Relaxed structures: Rh3Se8

In Rh3Se8, one Rh atom in 9 was replaced by Ni or Ga. All runs used one cell of 33 atoms, in which the atoms and the lattice relaxed.

Rh3Se8 (R-3), relaxed in r2SCAN:
{"group": "R-3", "cell": {"a": 8.566, "c": 10.304}, "sites": [["Rh", "9d", 0, 0.5, 0.5], ["Se", "6c", 0, 0, 0.1204], ["Se", "18f", 0.0141, 0.2589, 0.3727]]}

Rh3Se8 (R-3), relaxed in r2SCAN+rVV10:
{"group": "R-3", "cell": {"a": 8.52, "c": 10.252}, "sites": [["Rh", "9d", 0, 0.5, 0.5], ["Se", "6c", 0, 0, 0.1207], ["Se", "18f", 0.0136, 0.2573, 0.3736]]}

Rh3Se8 (R-3), relaxed in HSE06:
{"group": "R-3", "cell": {"a": 8.517, "c": 10.209}, "sites": [["Rh", "9d", 0, 0.5, 0.5], ["Se", "6c", 0, 0, 0.1195], ["Se", "18f", 0.0147, 0.2583, 0.373]]}

Ni substituting for Rh in Rh3Se8 (R-3), 1 in 9, spin-polarized, relaxed in r2SCAN:
{"group": "P-1", "cell": {"a": 8.539, "b": 8.552, "c": 10.313, "alpha": 89.99, "beta": 89.97, "gamma": 60.17}, "sites": [["Ni", "1f", 0.5, 0, 0.5], ["Rh", "1g", 0, 0.5, 0.5], ["Rh", "1h", 0.5, 0.5, 0.5], ["Rh", "2i", 0.1659, 0.1675, 0.1658], ["Rh", "2i", 0.1672, 0.6656, 0.1665], ["Rh", "2i", 0.3333, 0.8332, 0.8339], ["Se", "2i", 0.0001, 0.9999, 0.1197], ["Se", "2i", 0.0152, 0.2442, 0.6286], ["Se", "2i", 0.0754, 0.3481, 0.96], ["Se", "2i", 0.0889, 0.5922, 0.706], ["Se", "2i", 0.2449, 0.7423, 0.6273], ["Se", "2i", 0.2597, 0.986, 0.3711], ["Se", "2i", 0.3197, 0.0881, 0.7049], ["Se", "2i", 0.3315, 0.336, 0.4547], ["Se", "2i", 0.3329, 0.334, 0.2156], ["Se", "2i", 0.3476, 0.5773, 0.9608], ["Se", "2i", 0.4076, 0.6826, 0.2939], ["Se", "2i", 0.4218, 0.9254, 0.0393]]}

Ni substituting for Rh in Rh3Se8 (R-3), 1 in 9, spin-polarized, relaxed in PBEsol:
{"group": "P-1", "cell": {"a": 8.43, "b": 8.463, "c": 10.111, "alpha": 89.96, "beta": 89.94, "gamma": 60.19}, "sites": [["Ni", "1f", 0.5, 0, 0.5], ["Rh", "1g", 0, 0.5, 0.5], ["Rh", "1h", 0.5, 0.5, 0.5], ["Rh", "2i", 0.1664, 0.6674, 0.1671], ["Rh", "2i", 0.1672, 0.1669, 0.1665], ["Rh", "2i", 0.3338, 0.8333, 0.8324], ["Se", "2i", 0.0002, 0, 0.1233], ["Se", "2i", 0.0139, 0.2421, 0.6237], ["Se", "2i", 0.0794, 0.3445, 0.9571], ["Se", "2i", 0.0896, 0.5886, 0.7093], ["Se", "2i", 0.243, 0.7456, 0.6233], ["Se", "2i", 0.2616, 0.9895, 0.3766], ["Se", "2i", 0.3265, 0.0873, 0.7051], ["Se", "2i", 0.3322, 0.3343, 0.459], ["Se", "2i", 0.3328, 0.3351, 0.2141], ["Se", "2i", 0.3446, 0.5775, 0.9578], ["Se", "2i", 0.4123, 0.6801, 0.2915], ["Se", "2i", 0.423, 0.9216, 0.0418]]}

Ni substituting for Rh in Rh3Se8 (R-3), 1 in 9, spin-polarized, relaxed in r2SCAN+rVV10:
{"group": "P-1", "cell": {"a": 8.494, "b": 8.506, "c": 10.256, "alpha": 89.98, "beta": 89.97, "gamma": 60.16}, "sites": [["Ni", "1f", 0.5, 0, 0.5], ["Rh", "1g", 0, 0.5, 0.5], ["Rh", "1h", 0.5, 0.5, 0.5], ["Rh", "2i", 0.1661, 0.1674, 0.1659], ["Rh", "2i", 0.1671, 0.6658, 0.1666], ["Rh", "2i", 0.3333, 0.8332, 0.8338], ["Se", "2i", 0.0002, 0.9999, 0.1202], ["Se", "2i", 0.0148, 0.2429, 0.6275], ["Se", "2i", 0.077, 0.3475, 0.9591], ["Se", "2i", 0.0899, 0.5907, 0.7069], ["Se", "2i", 0.2438, 0.7439, 0.6263], ["Se", "2i", 0.2583, 0.9867, 0.3724], ["Se", "2i", 0.3205, 0.0891, 0.7056], ["Se", "2i", 0.3319, 0.3351, 0.4554], ["Se", "2i", 0.333, 0.334, 0.2155], ["Se", "2i", 0.347, 0.5763, 0.96], ["Se", "2i", 0.4091, 0.6823, 0.2932], ["Se", "2i", 0.4229, 0.9237, 0.0401]]}

Ni substituting for Rh in Rh3Se8 (R-3), 1 in 9, spin-polarized, relaxed in HSE06:
{"group": "P-1", "cell": {"a": 8.486, "b": 8.514, "c": 10.242, "alpha": 90.02, "beta": 90.04, "gamma": 119.74}, "sites": [["Ni", "1e", 0.5, 0.5, 0], ["Rh", "1a", 0, 0, 0], ["Rh", "1d", 0.5, 0, 0], ["Rh", "2i", 0.1655, 0.3318, 0.3346], ["Rh", "2i", 0.1675, 0.8349, 0.3341], ["Rh", "2i", 0.3334, 0.6669, 0.6656], ["Se", "2i", 0.0003, 0.5003, 0.3815], ["Se", "2i", 0.0157, 0.2564, 0.8707], ["Se", "2i", 0.0757, 0.151, 0.5402], ["Se", "2i", 0.0904, 0.9085, 0.7936], ["Se", "2i", 0.2447, 0.7574, 0.8724], ["Se", "2i", 0.2547, 0.514, 0.1297], ["Se", "2i", 0.318, 0.4097, 0.7921], ["Se", "2i", 0.3295, 0.1602, 0.0466], ["Se", "2i", 0.3326, 0.1653, 0.2837], ["Se", "2i", 0.3482, 0.9238, 0.5394], ["Se", "2i", 0.408, 0.8163, 0.2064], ["Se", "2i", 0.4221, 0.5744, 0.4603]]}

Ga substituting for Rh in Rh3Se8 (R-3), 1 in 9, relaxed in r2SCAN:
{"group": "P-1", "cell": {"a": 8.574, "b": 8.606, "c": 10.335, "alpha": 90.08, "beta": 90.05, "gamma": 119.62}, "sites": [["Ga", "1e", 0.5, 0.5, 0], ["Rh", "1a", 0, 0, 0], ["Rh", "1d", 0.5, 0, 0], ["Rh", "2i", 0.1647, 0.3306, 0.3353], ["Rh", "2i", 0.1678, 0.8349, 0.3353], ["Rh", "2i", 0.3337, 0.6668, 0.6643], ["Se", "2i", 0.0001, 0.5001, 0.6194], ["Se", "2i", 0.0166, 0.2545, 0.8697], ["Se", "2i", 0.0734, 0.1514, 0.5395], ["Se", "2i", 0.0887, 0.9076, 0.7929], ["Se", "2i", 0.2478, 0.7602, 0.8707], ["Se", "2i", 0.2489, 0.5127, 0.1307], ["Se", "2i", 0.3167, 0.4073, 0.7871], ["Se", "2i", 0.3253, 0.1521, 0.0462], ["Se", "2i", 0.3326, 0.1654, 0.2872], ["Se", "2i", 0.3481, 0.922, 0.5395], ["Se", "2i", 0.4064, 0.8159, 0.206], ["Se", "2i", 0.4193, 0.572, 0.46]]}

Ga substituting for Rh in Rh3Se8 (R-3), 1 in 9, relaxed in PBEsol:
{"group": "P-1", "cell": {"a": 8.464, "b": 8.497, "c": 10.161, "alpha": 90.0, "beta": 89.95, "gamma": 60.38}, "sites": [["Ga", "1f", 0.5, 0, 0.5], ["Rh", "1g", 0, 0.5, 0.5], ["Rh", "1h", 0.5, 0.5, 0.5], ["Rh", "2i", 0.165, 0.1695, 0.1652], ["Rh", "2i", 0.1681, 0.6651, 0.165], ["Rh", "2i", 0.3338, 0.8335, 0.8354], ["Se", "2i", 0.0002, 0.9997, 0.1228], ["Se", "2i", 0.0146, 0.2442, 0.6278], ["Se", "2i", 0.0777, 0.3455, 0.9571], ["Se", "2i", 0.0898, 0.5879, 0.7105], ["Se", "2i", 0.2418, 0.9912, 0.3731], ["Se", "2i", 0.2468, 0.7445, 0.6261], ["Se", "2i", 0.3199, 0.0953, 0.7184], ["Se", "2i", 0.3256, 0.3475, 0.4577], ["Se", "2i", 0.3327, 0.3347, 0.2107], ["Se", "2i", 0.3451, 0.577, 0.9573], ["Se", "2i", 0.41, 0.6821, 0.2914], ["Se", "2i", 0.4201, 0.924, 0.0434]]}

Ga substituting for Rh in Rh3Se8 (R-3), 1 in 9, relaxed in r2SCAN+rVV10:
{"group": "P-1", "cell": {"a": 8.526, "b": 8.556, "c": 10.276, "alpha": 90.07, "beta": 90.05, "gamma": 119.64}, "sites": [["Ga", "1e", 0.5, 0.5, 0], ["Rh", "1a", 0, 0, 0], ["Rh", "1d", 0.5, 0, 0], ["Rh", "2i", 0.1649, 0.3306, 0.3351], ["Rh", "2i", 0.1677, 0.8349, 0.3352], ["Rh", "2i", 0.3337, 0.6668, 0.6644], ["Se", "2i", 0, 0.5, 0.6201], ["Se", "2i", 0.0163, 0.2558, 0.8707], ["Se", "2i", 0.0753, 0.152, 0.5406], ["Se", "2i", 0.0898, 0.9094, 0.7918], ["Se", "2i", 0.2466, 0.7584, 0.8718], ["Se", "2i", 0.247, 0.512, 0.1293], ["Se", "2i", 0.3176, 0.4061, 0.7859], ["Se", "2i", 0.3257, 0.153, 0.0453], ["Se", "2i", 0.3327, 0.1654, 0.2876], ["Se", "2i", 0.3476, 0.9232, 0.5406], ["Se", "2i", 0.4081, 0.8164, 0.2069], ["Se", "2i", 0.4205, 0.5738, 0.4589]]}

Ga substituting for Rh in Rh3Se8 (R-3), 1 in 9, relaxed in HSE06:
{"group": "P-1", "cell": {"a": 8.529, "b": 8.572, "c": 10.234, "alpha": 90.12, "beta": 90.04, "gamma": 119.61}, "sites": [["Ga", "1e", 0.5, 0.5, 0], ["Rh", "1a", 0, 0, 0], ["Rh", "1d", 0.5, 0, 0], ["Rh", "2i", 0.1647, 0.3303, 0.3354], ["Rh", "2i", 0.168, 0.8352, 0.3356], ["Rh", "2i", 0.334, 0.667, 0.6643], ["Se", "2i", 0, 0.5002, 0.6185], ["Se", "2i", 0.017, 0.2554, 0.87], ["Se", "2i", 0.0737, 0.1506, 0.5397], ["Se", "2i", 0.0901, 0.9081, 0.7926], ["Se", "2i", 0.2464, 0.76, 0.8711], ["Se", "2i", 0.2482, 0.5135, 0.1305], ["Se", "2i", 0.3159, 0.4065, 0.7867], ["Se", "2i", 0.3251, 0.1515, 0.0476], ["Se", "2i", 0.3323, 0.1646, 0.2858], ["Se", "2i", 0.3488, 0.9228, 0.5398], ["Se", "2i", 0.4071, 0.8153, 0.2064], ["Se", "2i", 0.42, 0.572, 0.4599]]}
